Crystal record: MoSn2Se6 (R-3)

This crystal was built from MoSn2S6 (R-3; itself made from SnS2 by substitution) by replacing S by Se.

Method
We optimised the atoms and lattice with plane-wave rev-vdW-DF2 in VASP, keeping the symmetry.

Computing times, on virtual CPUs of a shared server
Method | k-points | One run
rev-vdW-DF2 (VASP) | 6×6×6 | 2.4 min on 12 CPUs
One run is the wall time to compute the 9-atom cell from scratch, at fixed geometry with those k-points, plus any analysis of its bands, orbitals and charges, which differs between methods.

The density of states is a broadened average over interpolated bands, and can be 20% or more from the value at the Fermi level itself.

Structure
The crystal is trigonal, R-3 (No. 148, hexagonal axes), with a = 6.752 Å, c = 16.697 Å. Its sites are Se 18f (0.3618, 0.0280, 0.2438); Mo 3a (0, 0, 0); Sn 6c (0, 0, 1/3).

Properties
Method | Formation energy (eV/atom) | Volume per atom (Å³) | Density of states at E_F (states/eV per atom)
rev-vdW-DF2 | −0.344 | 24.42 | 0.45

It has no band gap in rev-vdW-DF2, and the states at the Fermi level are mainly Se p and Mo d.